Relaxed structures: Ta2AlC

In Ta2AlC at 15 GPa, every Al atom was replaced by Ga, Ru or Hf. Each began in the structure of Ta2AlC, and the atoms and the lattice relaxed at 15 GPa within its symmetry.

Ta2AlC (P63/mmc), at 15 GPa, relaxed in HSEsol:
{"group": "P6_3/mmc", "cell": {"a": 2.999, "c": 13.534}, "sites": [["Al", "2c", "1/3", "2/3", 0.25], ["C", "2a", 0, 0, 0], ["Ta", "4f", "1/3", "2/3", 0.5915]]}

Ta2GaC (P63/mmc), at 15 GPa, relaxed in r2SCAN:
{"group": "P6_3/mmc", "cell": {"a": 3.04, "c": 13.303}, "sites": [["C", "2a", 0, 0, 0], ["Ga", "2c", "1/3", "2/3", 0.25], ["Ta", "4f", "1/3", "2/3", 0.5928]]}

Ta2GaC (P63/mmc), at 15 GPa, relaxed in PBEsol:
{"group": "P6_3/mmc", "cell": {"a": 3.028, "c": 13.239}, "sites": [["C", "2a", 0, 0, 0], ["Ga", "2c", "1/3", "2/3", 0.25], ["Ta", "4f", "1/3", "2/3", 0.5926]]}

Ta2GaC (P63/mmc), at 15 GPa, relaxed in r2SCAN+SOC:
{"group": "P6_3/mmc", "cell": {"a": 3.04, "c": 13.291}, "sites": [["C", "2a", 0, 0, 0], ["Ga", "2c", "1/3", "2/3", 0.25], ["Ta", "4f", "1/3", "2/3", 0.5928]]}

Ta2GaC (P63/mmc), at 15 GPa, relaxed in HSE06:
{"group": "P6_3/mmc", "cell": {"a": 3.034, "c": 13.348}, "sites": [["C", "2a", 0, 0, 0], ["Ga", "2c", "1/3", "2/3", 0.25], ["Ta", "4f", "1/3", "2/3", 0.592]]}

Ta2GaC (P63/mmc), at 15 GPa, relaxed in HSEsol:
{"group": "P6_3/mmc", "cell": {"a": 3.018, "c": 13.261}, "sites": [["C", "2a", 0, 0, 0], ["Ga", "2c", "1/3", "2/3", 0.25], ["Ta", "4f", "1/3", "2/3", 0.5923]]}

Ta2RuC (P63/mmc), at 15 GPa, relaxed in r2SCAN:
{"group": "P6_3/mmc", "cell": {"a": 3.005, "c": 13.369}, "sites": [["C", "2a", 0, 0, 0], ["Ru", "2c", "1/3", "2/3", 0.25], ["Ta", "4f", "1/3", "2/3", 0.5946]]}

Ta2RuC (P63/mmc), at 15 GPa, relaxed in PBEsol:
{"group": "P6_3/mmc", "cell": {"a": 2.987, "c": 13.327}, "sites": [["C", "2a", 0, 0, 0], ["Ru", "2c", "1/3", "2/3", 0.25], ["Ta", "4f", "1/3", "2/3", 0.5945]]}

Ta2RuC (P63/mmc), at 15 GPa, relaxed in r2SCAN+SOC:
{"group": "P6_3/mmc", "cell": {"a": 3.004, "c": 13.371}, "sites": [["C", "2a", 0, 0, 0], ["Ru", "2c", "1/3", "2/3", 0.25], ["Ta", "4f", "1/3", "2/3", 0.5945]]}

Ta2RuC (P63/mmc), at 15 GPa, relaxed in HSE06:
{"group": "P6_3/mmc", "cell": {"a": 3.0, "c": 13.32}, "sites": [["C", "2a", 0, 0, 0], ["Ru", "2c", "1/3", "2/3", 0.25], ["Ta", "4f", "1/3", "2/3", 0.5946]]}

Ta2RuC (P63/mmc), at 15 GPa, relaxed in HSEsol:
{"group": "P6_3/mmc", "cell": {"a": 2.984, "c": 13.248}, "sites": [["C", "2a", 0, 0, 0], ["Ru", "2c", "1/3", "2/3", 0.25], ["Ta", "4f", "1/3", "2/3", 0.5947]]}

Ta2HfC (P63/mmc), at 15 GPa, relaxed in r2SCAN:
{"group": "P6_3/mmc", "cell": {"a": 3.045, "c": 14.837}, "sites": [["C", "2a", 0, 0, 0], ["Hf", "2c", "1/3", "2/3", 0.25], ["Ta", "4f", "1/3", "2/3", 0.585]]}

Ta2HfC (P63/mmc), at 15 GPa, relaxed in PBEsol:
{"group": "P6_3/mmc", "cell": {"a": 3.023, "c": 14.755}, "sites": [["C", "2a", 0, 0, 0], ["Hf", "2c", "1/3", "2/3", 0.25], ["Ta", "4f", "1/3", "2/3", 0.5849]]}

Ta2HfC (P63/mmc), at 15 GPa, relaxed in r2SCAN+SOC:
{"group": "P6_3/mmc", "cell": {"a": 3.044, "c": 14.823}, "sites": [["C", "2a", 0, 0, 0], ["Hf", "2c", "1/3", "2/3", 0.25], ["Ta", "4f", "1/3", "2/3", 0.5849]]}

Ta2HfC (P63/mmc), at 15 GPa, relaxed in HSE06:
{"group": "P6_3/mmc", "cell": {"a": 3.047, "c": 14.871}, "sites": [["C", "2a", 0, 0, 0], ["Hf", "2c", "1/3", "2/3", 0.25], ["Ta", "4f", "1/3", "2/3", 0.5842]]}

Ta2HfC (P63/mmc), at 15 GPa, relaxed in HSEsol:
{"group": "P6_3/mmc", "cell": {"a": 3.028, "c": 14.78}, "sites": [["C", "2a", 0, 0, 0], ["Hf", "2c", "1/3", "2/3", 0.25], ["Ta", "4f", "1/3", "2/3", 0.5844]]}
